Relaxed structures: Sn5S7Se3

The S and Se atoms of Sn5S7Se3 were arranged in different patterns on the sites that they share. All patterns used one cell of 15 atoms with 10 of these sites, and the atoms and the lattice relaxed.

Sn5S7Se3 (P3m1), P3m1 order with 30% unlike pairs, relaxed in PBE+D3(BJ) (GPAW):
{"group": "P3m1", "cell": {"a": 3.716, "c": 29.26}, "sites": [["S", "1a", 0, 0, 0.7511], ["S", "1a", 0, 0, 0.9462], ["S", "1c", "2/3", "1/3", 0.0459], ["S", "1c", "2/3", "1/3", 0.2497], ["S", "1c", "2/3", "1/3", 0.453], ["S", "1c", "2/3", "1/3", 0.6562], ["S", "1c", "2/3", "1/3", 0.8508], ["Se", "1a", 0, 0, 0.1441], ["Se", "1a", 0, 0, 0.3473], ["Se", "1a", 0, 0, 0.5507], ["Sn", "1b", "1/3", "2/3", 0.1994], ["Sn", "1b", "1/3", "2/3", 0.4027], ["Sn", "1b", "1/3", "2/3", 0.606], ["Sn", "1b", "1/3", "2/3", 0.8008], ["Sn", "1b", "1/3", "2/3", 0.9959]]}

Sn5S7Se3 (P3m1), P3m1 order with 20% unlike pairs, relaxed in PBE+D3(BJ) (GPAW):
{"group": "P3m1", "cell": {"a": 3.715, "c": 29.254}, "sites": [["S", "1a", 0, 0, 0.0528], ["S", "1a", 0, 0, 0.2474], ["S", "1a", 0, 0, 0.4427], ["S", "1a", 0, 0, 0.6465], ["S", "1b", "1/3", "2/3", 0.1477], ["S", "1b", "1/3", "2/3", 0.343], ["S", "1b", "1/3", "2/3", 0.741], ["Se", "1a", 0, 0, 0.8466], ["Se", "1b", "1/3", "2/3", 0.5409], ["Se", "1b", "1/3", "2/3", 0.9471], ["Sn", "1c", "2/3", "1/3", 0.0027], ["Sn", "1c", "2/3", "1/3", 0.1975], ["Sn", "1c", "2/3", "1/3", 0.3928], ["Sn", "1c", "2/3", "1/3", 0.5964], ["Sn", "1c", "2/3", "1/3", 0.791]]}

Sn5S7Se3 (P3m1), P3m1 order with 10% unlike pairs, relaxed in PBE+D3(BJ) (GPAW):
{"group": "P3m1", "cell": {"a": 3.715, "c": 29.248}, "sites": [["S", "1a", 0, 0, 0.1495], ["S", "1a", 0, 0, 0.3444], ["S", "1a", 0, 0, 0.5396], ["S", "1c", "2/3", "1/3", 0.0547], ["S", "1c", "2/3", "1/3", 0.2492], ["S", "1c", "2/3", "1/3", 0.4441], ["S", "1c", "2/3", "1/3", 0.6393], ["Se", "1a", 0, 0, 0.7372], ["Se", "1a", 0, 0, 0.949], ["Se", "1c", "2/3", "1/3", 0.8486], ["Sn", "1b", "1/3", "2/3", 0.0046], ["Sn", "1b", "1/3", "2/3", 0.1993], ["Sn", "1b", "1/3", "2/3", 0.3942], ["Sn", "1b", "1/3", "2/3", 0.5894], ["Sn", "1b", "1/3", "2/3", 0.7929]]}
